Relaxed structures: Au2O3

One point defect at a time was put into Au2O3: O vacancy (2-fold site); O vacancy (3-fold site). The perfect cell has 30 atoms. Its lattice was held, and the atoms relaxed.

A neutral O vacancy (2-fold site) in Au2O3 (Fdd2), 30-atom cell, relaxed in PBE (Quantum ESPRESSO):
29
Lattice="5.3006 0 6.0873 5.3006 0 -6.0873 5.3006 6.4941 0" pbc="T T T"
O 7.951 3.247 -3.241
Au 6.511 0.58 -3.072
Au 9.39 5.914 -3.072
O 5.405 2.206 -2.551
O 10.497 4.288 -2.551
Au 9.374 2.652 -1.99
Au 6.527 3.843 -1.99
O 8.165 1.079 -1.526
O 7.737 5.415 -1.526
Au 1.418 0.583 -1.004
Au 14.484 5.911 -1.004
O 10.792 2.179 -0.518
O 5.11 4.315 -0.518
O 5.301 0 -0.173
Au 4.068 2.647 0.03
Au 11.834 3.847 0.03
O 2.808 1.072 0.492
O 13.094 5.422 0.492
O 7.951 3.247 0.758
Au 6.751 0.579 1.044
Au 9.151 5.915 1.044
O 5.496 2.153 1.504
O 10.405 4.341 1.504
Au 9.368 2.681 2.027
Au 6.534 3.813 2.027
O 8.257 1.03 2.461
O 7.645 5.464 2.461
O 5.301 0 3.829
O 7.951 3.247 4.871

A neutral O vacancy (3-fold site) in Au2O3 (Fdd2), 30-atom cell, relaxed in PBE (Quantum ESPRESSO):
29
Lattice="5.3006 0 6.0873 5.3006 0 -6.0873 5.3006 6.4941 0" pbc="T T T"
O 5.34 0.048 -4.312
O 7.885 3.319 -3.293
Au 9.224 5.951 -3.057
Au 6.72 0.666 -3.032
O 10.409 4.345 -2.592
O 5.467 2.223 -2.537
Au 9.289 2.719 -2.04
Au 6.481 3.909 -2.005
O 7.727 5.595 -1.659
O 8.114 1.085 -1.535
Au 14.429 5.826 -0.969
O 10.632 2.195 -0.594
O 5.003 4.237 -0.523
O 5.407 0.046 -0.233
Au 11.826 3.715 0.072
Au 4.129 2.327 0.309
O 13.084 5.323 0.51
O 8.013 3.363 0.775
Au 9.204 6.167 1.006
Au 6.825 0.566 1.051
O 10.451 4.358 1.452
O 5.659 2.163 1.654
Au 9.413 2.731 2.031
Au 6.588 3.931 2.025
O 7.794 5.579 2.449
O 8.206 1.112 2.491
O 10.511 6.289 3.824
Au 6.624 0.813 4.757
O 7.885 2.499 5.148
